Relaxed structures: SnGe2SiO8

In SnGe2SiO8, one Ge atom in 6 (site 1 of 2) was replaced by Al or Sb. All runs used one cell of 36 atoms, in which the atoms and the lattice relaxed.

Al substituting for Ge (site 1 of 2) in SnGe2SiO8 (Imm2), 1 in 6, relaxed in r2SCAN (VASP):
36
Lattice="0 6.227 0 6.3713 0 0 -3.1857 3.1135 -8.7337" pbc="T T T"
O -2.022 6.227 -8.656
O 2.022 6.227 -8.656
O 3.186 4.431 -7.375
O 3.186 8.023 -7.375
Ge 0 3.114 -7.295
Si 3.186 6.227 -7.295
O 0 4.967 -7.176
O 0 7.487 -7.176
Sn 3.186 3.113 -5.863
O -1.996 6.227 -5.871
O 1.996 6.227 -5.871
O -1.156 3.114 -5.76
O 1.156 3.114 -5.76
Ge 0 6.227 -5.809
Si 0 3.113 -4.404
O 0 4.94 -4.449
O 0 7.514 -4.449
O 3.186 1.853 -4.282
O 3.186 4.374 -4.282
Ge 3.186 6.227 -4.341
O 1.187 3.113 -2.999
O 5.184 3.113 -2.999
Ge 3.186 3.113 -2.927
Sn 0 6.227 -2.877
O 2.03 6.227 -2.829
O 4.341 6.227 -2.829
O 3.186 1.829 -1.553
O 3.186 4.398 -1.553
Ge 0 3.113 -1.451
Si 3.186 6.227 -1.454
O 0 1.284 -1.349
O 0 4.943 -1.349
O 2.003 6.227 -0.076
O 4.368 6.227 -0.076
Al 0 0 -0.001
Sn 3.186 3.113 -0.002

Al substituting for Ge (site 1 of 2) in SnGe2SiO8 (Imm2), 1 in 6, relaxed in PBEsol (VASP):
36
Lattice="0 6.241 0 6.3852 0 0 -3.1926 3.1205 -8.76" pbc="T T T"
O -2.028 6.241 -8.682
O 2.028 6.241 -8.682
O 3.193 4.439 -7.399
O 3.193 8.043 -7.399
Ge 0 3.12 -7.319
Si 3.193 6.241 -7.312
O 0 4.98 -7.197
O 0 7.502 -7.197
Sn 3.193 3.12 -5.881
O -2.003 6.241 -5.889
O 2.003 6.241 -5.889
O -1.157 3.12 -5.778
O 1.157 3.12 -5.778
Ge 0 6.241 -5.826
O 0 4.953 -4.462
O 0 7.529 -4.462
Si 0 3.12 -4.416
Ge 3.193 6.241 -4.354
O 3.193 1.859 -4.295
O 3.193 4.382 -4.295
O 1.188 3.12 -3.01
O 5.198 3.12 -3.01
Ge 3.193 3.12 -2.936
Sn 0 6.241 -2.886
O 2.036 6.241 -2.837
O 4.349 6.241 -2.837
O 3.193 1.835 -1.558
O 3.193 4.406 -1.558
Ge 0 3.12 -1.457
Si 3.193 6.241 -1.455
O 0 1.286 -1.353
O 0 4.955 -1.353
O 2.007 6.241 -0.078
O 4.379 6.241 -0.078
Al 0 0 0
Sn 3.193 3.12 -0.003

Sb substituting for Ge (site 1 of 2) in SnGe2SiO8 (Imm2), 1 in 6, relaxed in r2SCAN (VASP):
36
Lattice="0 6.3123 0 6.4131 0 0 -3.2066 3.1562 -8.8756" pbc="T T T"
Sb 3.207 3.156 -8.873
O -2.052 6.312 -8.794
O 2.052 6.312 -8.794
O 3.207 4.524 -7.36
Si 3.207 6.312 -7.38
O 3.207 8.1 -7.36
Ge 0 3.156 -7.344
O 0 5.031 -7.308
O 0 7.593 -7.308
O -2.006 6.312 -5.955
O 2.006 6.312 -5.955
Ge 0 6.312 -5.933
O -1.166 3.156 -5.838
O 1.166 3.156 -5.838
Sn 3.207 3.156 -5.844
O 0 5.005 -4.558
O 0 7.62 -4.558
Si 0 3.156 -4.465
Ge 3.207 6.312 -4.422
O 3.207 1.869 -4.311
O 3.207 4.444 -4.311
O 1.195 3.156 -3.068
O 5.218 3.156 -3.068
Sn 0 6.312 -3.036
Ge 3.207 3.156 -2.947
O 2.04 6.312 -2.881
O 4.373 6.312 -2.881
O 3.207 1.857 -1.57
O 3.207 4.455 -1.57
O 0 1.33 -1.503
Ge 0 3.156 -1.509
O 0 4.982 -1.503
Si 3.207 6.312 -1.547
O 2.065 6.312 -0.084
O 4.349 6.312 -0.084
Sn 3.207 3.156 -0.004

Sb substituting for Ge (site 1 of 2) in SnGe2SiO8 (Imm2), 1 in 6, relaxed in PBEsol (VASP):
36
Lattice="0 6.3296 0 6.4269 0 0 -3.2134 3.1648 -8.9047" pbc="T T T"
Sb 3.213 3.165 -8.902
O -2.059 6.33 -8.821
O 2.059 6.33 -8.821
Ge 0 3.165 -7.366
O 3.213 4.531 -7.387
Si 3.213 6.33 -7.403
O 3.213 8.128 -7.387
O 0 5.046 -7.332
O 0 7.613 -7.332
O -2.014 6.33 -5.979
Ge 0 6.33 -5.953
O 2.014 6.33 -5.979
O -1.167 3.165 -5.855
O 1.167 3.165 -5.855
Sn 3.213 3.165 -5.862
O 0 5.02 -4.574
O 0 7.639 -4.574
Si 0 3.165 -4.475
Ge 3.213 6.33 -4.439
O 3.213 1.875 -4.325
O 3.213 4.454 -4.325
O 1.195 3.165 -3.078
O 5.232 3.165 -3.078
Ge 3.213 3.165 -2.955
Sn 0 6.33 -3.048
O 2.046 6.33 -2.891
O 4.381 6.33 -2.891
O 3.213 1.863 -1.574
O 3.213 4.467 -1.574
Si 3.213 6.33 -1.55
O 0 1.332 -1.507
Ge 0 3.165 -1.513
O 0 4.998 -1.507
O 2.07 6.33 -0.085
O 4.357 6.33 -0.085
Sn 3.213 3.165 -0.004
